Relaxed structures from a DFT study of La on Cd's site in CdS (F-43m)

They can include metastable forms and reference structures, such as a clean host or a free molecule. Learned potentials proposed many of the starting structures, and made any amorphous part.

A periodic cell (Cd26LaS27, charge +1), relaxed in r2SCAN:
54
Lattice="-8.8163 0 8.8163 0 8.8163 8.8163 -8.8163 8.8163 0" pbc="T T T"
Cd -2.985 2.996 0.031
Cd -5.81 5.825 0.021
Cd -5.877 2.949 2.938
Cd -2.944 5.886 2.944
Cd -2.998 0.04 3.001
Cd -0.03 2.999 2.985
Cd -8.79 5.817 3.005
Cd -5.829 8.809 2.986
S -4.406 4.405 4.409
S -7.346 7.35 4.407
S -10.279 10.285 4.414
Cd -5.819 0.04 5.815
Cd -8.79 2.993 5.834
Cd -0.026 5.826 5.812
Cd -2.986 8.809 5.831
Cd -2.935 2.95 5.878
Cd -11.741 5.9 5.888
Cd -5.873 5.885 5.87
Cd -8.815 8.82 5.887
Cd -5.89 11.751 5.891
S -7.347 4.418 7.345
S -4.41 7.351 7.346
S -13.218 10.285 7.348
S -10.28 7.349 7.35
S -7.347 10.279 7.35
S -10.279 13.227 7.354
Cd -5.832 2.996 8.783
Cd -3.006 5.825 8.792
Cd -8.816 5.892 8.816
Cd -11.744 8.822 8.814
Cd -5.886 8.821 8.818
Cd -8.815 11.749 8.815
La -8.81 17.559 8.829
S -10.287 4.419 10.288
S -7.351 7.349 10.282
S -13.223 7.353 10.286
S -10.281 10.281 10.282
S -4.412 10.284 10.286
S -13.232 13.216 10.309
S -7.348 13.225 10.28
S -16.077 10.389 10.369
S -10.416 16.038 10.418
Cd -5.892 5.898 11.741
Cd -8.816 8.822 11.745
Cd -11.744 11.749 11.74
S -10.286 7.353 13.225
S -13.224 10.313 13.226
S -7.35 10.287 13.219
S -16.138 13.219 13.221
S -10.31 13.213 13.232
S -13.225 16.141 13.224
S -16.035 16.046 16.035
S -10.364 10.378 16.09
S -13.215 13.217 16.139

A periodic cell (Cd63LaS64, charge +1), relaxed in r2SCAN:
128
Lattice="-11.755 0 11.755 0 11.755 11.755 -11.755 11.755 0" pbc="T T T"
Cd -3.001 3.004 0.024
Cd -5.871 5.872 0.018
Cd -8.737 8.741 0.015
Cd -5.885 2.947 2.944
Cd -8.813 5.876 2.942
Cd -2.946 5.889 2.946
Cd -5.873 8.816 2.943
Cd -3.015 0.023 3.015
Cd -0.023 3.007 3.002
Cd -11.739 8.739 3.018
Cd -8.75 11.741 3.005
S -4.408 4.408 4.409
S -7.348 7.348 4.407
S -10.288 10.286 4.406
S -13.224 13.223 4.409
Cd -5.878 0.02 5.878
Cd -8.812 2.947 5.87
Cd -2.944 2.947 5.884
Cd -11.737 5.871 5.885
Cd -5.878 5.882 5.877
Cd -0.019 5.874 5.872
Cd -14.694 8.816 5.895
Cd -8.812 8.815 5.882
Cd -2.944 8.816 5.872
Cd -5.877 11.74 5.878
Cd -11.756 11.756 5.887
Cd -8.818 14.694 5.892
S -7.347 4.408 7.346
S -4.407 7.348 7.348
S -10.284 7.35 7.349
S -13.223 10.286 7.349
S -7.35 10.284 7.35
S -16.16 13.226 7.35
S -10.288 13.221 7.349
S -13.226 16.16 7.351
Cd -8.741 0.024 8.74
Cd -0.018 8.742 8.737
Cd -5.871 2.948 8.81
Cd -11.733 3.003 8.755
Cd -14.693 5.892 8.818
Cd -8.81 5.888 8.809
Cd -2.942 5.876 8.812
Cd -17.615 8.816 8.815
Cd -11.754 8.821 8.819
Cd -5.883 8.815 8.811
Cd -3.004 11.74 8.752
Cd -14.691 11.758 8.819
Cd -8.82 11.756 8.82
Cd -11.757 14.692 8.819
Cd -5.892 14.694 8.818
Cd -8.816 17.616 8.815
S -10.286 4.412 10.285
S -13.224 7.349 10.287
S -7.349 7.35 10.284
S -16.161 10.286 10.286
S -10.286 10.285 10.287
S -4.408 10.287 10.288
S -19.101 13.224 10.285
S -13.223 13.222 10.287
S -7.349 13.221 10.288
S -16.159 16.16 10.284
S -10.288 16.16 10.288
S -13.222 19.106 10.288
Cd -8.753 3.006 11.731
Cd -5.885 5.873 11.736
Cd -3.019 8.741 11.738
Cd -11.756 5.891 11.755
Cd -14.691 8.822 11.756
Cd -8.819 8.821 11.754
Cd -17.623 11.758 11.753
Cd -11.755 11.756 11.755
Cd -5.888 11.757 11.756
Cd -14.69 14.692 11.753
Cd -8.82 14.692 11.756
Cd -11.755 17.625 11.755
La -11.752 23.458 11.761
S -13.225 4.412 13.225
S -10.287 7.349 13.224
S -16.161 7.351 13.226
S -19.104 10.288 13.222
S -13.224 10.285 13.224
S -7.349 10.286 13.224
S -16.161 13.222 13.222
S -10.286 13.222 13.224
S -4.409 13.222 13.226
S -19.083 16.18 13.242
S -13.222 16.16 13.222
S -7.351 16.16 13.226
S -16.195 19.068 13.245
S -10.287 19.105 13.222
S -21.94 13.33 13.325
S -13.355 21.911 13.355
Cd -8.818 5.892 14.693
Cd -11.757 8.822 14.691
Cd -5.895 8.816 14.695
Cd -14.691 11.756 14.689
Cd -8.819 11.758 14.691
Cd -17.619 14.694 14.692
Cd -11.754 14.692 14.69
Cd -14.695 17.615 14.694
S -13.226 7.351 16.162
S -16.16 10.285 16.16
S -10.287 10.286 16.161
S -19.078 13.241 16.187
S -13.222 13.222 16.16
S -7.35 13.226 16.16
S -22.023 16.181 16.183
S -16.166 16.16 16.166
S -10.284 16.16 16.159
S -19.101 19.095 16.165
S -13.245 19.066 16.196
S -16.19 22.018 16.191
Cd -8.816 8.816 17.615
Cd -11.755 11.757 17.621
Cd -14.693 14.693 17.618
Cd -17.633 17.631 17.633
S -13.223 10.287 19.103
S -16.186 13.24 19.08
S -10.286 13.223 19.101
S -19.099 16.16 19.1
S -13.242 16.178 19.084
S -22.02 19.069 19.072
S -16.164 19.094 19.101
S -19.075 22.019 19.075
S -13.321 13.323 21.946
S -21.912 21.914 21.912
S -16.181 16.179 22.025
S -19.07 19.068 22.02

A periodic cell (Cd26LaS27, charge +1), relaxed in HSE06:
54
Lattice="-8.8163 0 8.8163 0 8.8163 8.8163 -8.8163 8.8163 0" pbc="T T T"
Cd -2.985 2.996 0.031
Cd -5.81 5.825 0.021
Cd -5.877 2.949 2.938
Cd -2.944 5.886 2.944
Cd -2.998 0.04 3.001
Cd -0.03 2.999 2.985
Cd -8.79 5.817 3.005
Cd -5.829 8.809 2.986
S -4.406 4.405 4.409
S -7.346 7.35 4.407
S -10.279 10.285 4.414
Cd -5.819 0.04 5.815
Cd -8.79 2.993 5.834
Cd -0.026 5.826 5.812
Cd -2.986 8.809 5.831
Cd -2.935 2.95 5.878
Cd -11.741 5.9 5.888
Cd -5.873 5.885 5.87
Cd -8.815 8.82 5.887
Cd -5.89 11.751 5.891
S -7.347 4.418 7.345
S -4.41 7.351 7.346
S -13.218 10.285 7.348
S -10.28 7.349 7.35
S -7.347 10.279 7.35
S -10.279 13.227 7.354
Cd -5.832 2.996 8.783
Cd -3.006 5.825 8.792
Cd -8.816 5.892 8.816
Cd -11.744 8.822 8.814
Cd -5.886 8.821 8.818
Cd -8.815 11.749 8.815
La -8.81 17.559 8.829
S -10.287 4.419 10.288
S -7.351 7.349 10.282
S -13.223 7.353 10.286
S -10.281 10.281 10.282
S -4.412 10.284 10.286
S -13.232 13.216 10.309
S -7.348 13.225 10.28
S -16.077 10.389 10.369
S -10.416 16.038 10.418
Cd -5.892 5.898 11.741
Cd -8.816 8.822 11.745
Cd -11.744 11.749 11.74
S -10.286 7.353 13.225
S -13.224 10.313 13.226
S -7.35 10.287 13.219
S -16.138 13.219 13.221
S -10.31 13.213 13.232
S -13.225 16.141 13.224
S -16.035 16.046 16.035
S -10.364 10.378 16.09
S -13.215 13.217 16.139

A periodic cell (Cd26LaS27, net moment 1 μB), relaxed in HSE06:
54
Lattice="-8.8163 0 8.8163 0 8.8163 8.8163 -8.8163 8.8163 0" pbc="T T T"
Cd -2.985 2.996 0.031
Cd -5.81 5.825 0.021
Cd -5.877 2.949 2.938
Cd -2.944 5.886 2.944
Cd -2.998 0.04 3.001
Cd -0.03 2.999 2.985
Cd -8.79 5.817 3.005
Cd -5.829 8.809 2.986
S -4.406 4.405 4.409
S -7.346 7.35 4.407
S -10.279 10.285 4.414
Cd -5.819 0.04 5.815
Cd -8.79 2.993 5.834
Cd -0.026 5.826 5.812
Cd -2.986 8.809 5.831
Cd -2.935 2.95 5.878
Cd -11.741 5.9 5.888
Cd -5.873 5.885 5.87
Cd -8.815 8.82 5.887
Cd -5.89 11.751 5.891
S -7.347 4.418 7.345
S -4.41 7.351 7.346
S -13.218 10.285 7.348
S -10.28 7.349 7.35
S -7.347 10.279 7.35
S -10.279 13.227 7.354
Cd -5.832 2.996 8.783
Cd -3.006 5.825 8.792
Cd -8.816 5.892 8.816
Cd -11.744 8.822 8.814
Cd -5.886 8.821 8.818
Cd -8.815 11.749 8.815
La -8.81 17.559 8.829
S -10.287 4.419 10.288
S -7.351 7.349 10.282
S -13.223 7.353 10.286
S -10.281 10.281 10.282
S -4.412 10.284 10.286
S -13.232 13.216 10.309
S -7.348 13.225 10.28
S -16.077 10.389 10.369
S -10.416 16.038 10.418
Cd -5.892 5.898 11.741
Cd -8.816 8.822 11.745
Cd -11.744 11.749 11.74
S -10.286 7.353 13.225
S -13.224 10.313 13.226
S -7.35 10.287 13.219
S -16.138 13.219 13.221
S -10.31 13.213 13.232
S -13.225 16.141 13.224
S -16.035 16.046 16.035
S -10.364 10.378 16.09
S -13.215 13.217 16.139

A periodic cell (Cd26LaS27, charge +1), relaxed in DD-RSH-CAM:
54
Lattice="-8.8163 0 8.8163 0 8.8163 8.8163 -8.8163 8.8163 0" pbc="T T T"
Cd -2.985 2.996 0.031
Cd -5.81 5.825 0.021
Cd -5.877 2.949 2.938
Cd -2.944 5.886 2.944
Cd -2.998 0.04 3.001
Cd -0.03 2.999 2.985
Cd -8.79 5.817 3.005
Cd -5.829 8.809 2.986
S -4.406 4.405 4.409
S -7.346 7.35 4.407
S -10.279 10.285 4.414
Cd -5.819 0.04 5.815
Cd -8.79 2.993 5.834
Cd -0.026 5.826 5.812
Cd -2.986 8.809 5.831
Cd -2.935 2.95 5.878
Cd -11.741 5.9 5.888
Cd -5.873 5.885 5.87
Cd -8.815 8.82 5.887
Cd -5.89 11.751 5.891
S -7.347 4.418 7.345
S -4.41 7.351 7.346
S -13.218 10.285 7.348
S -10.28 7.349 7.35
S -7.347 10.279 7.35
S -10.279 13.227 7.354
Cd -5.832 2.996 8.783
Cd -3.006 5.825 8.792
Cd -8.816 5.892 8.816
Cd -11.744 8.822 8.814
Cd -5.886 8.821 8.818
Cd -8.815 11.749 8.815
La -8.81 17.559 8.829
S -10.287 4.419 10.288
S -7.351 7.349 10.282
S -13.223 7.353 10.286
S -10.281 10.281 10.282
S -4.412 10.284 10.286
S -13.232 13.216 10.309
S -7.348 13.225 10.28
S -16.077 10.389 10.369
S -10.416 16.038 10.418
Cd -5.892 5.898 11.741
Cd -8.816 8.822 11.745
Cd -11.744 11.749 11.74
S -10.286 7.353 13.225
S -13.224 10.313 13.226
S -7.35 10.287 13.219
S -16.138 13.219 13.221
S -10.31 13.213 13.232
S -13.225 16.141 13.224
S -16.035 16.046 16.035
S -10.364 10.378 16.09
S -13.215 13.217 16.139

A periodic cell (Cd26LaS27, net moment 1 μB), relaxed in DD-RSH-CAM:
54
Lattice="-8.8163 0 8.8163 0 8.8163 8.8163 -8.8163 8.8163 0" pbc="T T T"
Cd -2.976 2.988 0.034
Cd -5.807 5.821 0.022
Cd -5.878 2.951 2.938
Cd -2.995 0.043 2.996
Cd -0.033 2.993 2.978
Cd -8.793 5.816 3.008
Cd -5.826 8.807 2.989
S -4.406 4.408 4.409
S -7.349 7.352 4.402
S -10.28 10.285 4.413
Cd -5.823 0.044 5.82
Cd -8.786 2.985 5.842
Cd -0.027 5.824 5.81
Cd -2.986 8.806 5.832
Cd -2.936 2.952 5.878
Cd -11.743 5.895 5.887
Cd -5.873 5.888 5.871
Cd -8.815 8.823 5.886
Cd -5.888 11.752 5.888
S -7.347 4.418 7.346
S -10.284 7.35 7.348
S -13.219 10.285 7.349
S -4.406 7.352 7.35
S -7.348 10.285 7.35
S -10.279 13.232 7.353
Cd -5.838 2.991 8.78
Cd -3.008 5.821 8.79
Cd -8.817 5.893 8.815
Cd -11.746 8.824 8.815
Cd -5.886 8.823 8.817
Cd -8.815 11.754 8.816
La -8.812 17.585 8.826
S -10.286 4.419 10.287
S -7.348 7.349 10.285
S -13.227 7.354 10.283
S -10.283 10.285 10.283
S -4.411 10.284 10.284
S -13.236 13.211 10.306
S -7.349 13.232 10.28
S -16.083 10.373 10.364
S -10.402 16.048 10.402
Cd -5.889 5.894 11.743
Cd -8.817 8.824 11.745
Cd -11.745 11.751 11.742
Cd -11.761 5.89 11.76
S -10.283 7.354 13.228
S -13.221 10.312 13.227
S -7.35 10.286 13.22
S -16.142 13.213 13.215
S -10.307 13.208 13.239
S -13.224 16.145 13.226
S -16.048 16.052 16.05
S -10.357 10.361 16.097
S -13.209 13.21 16.142
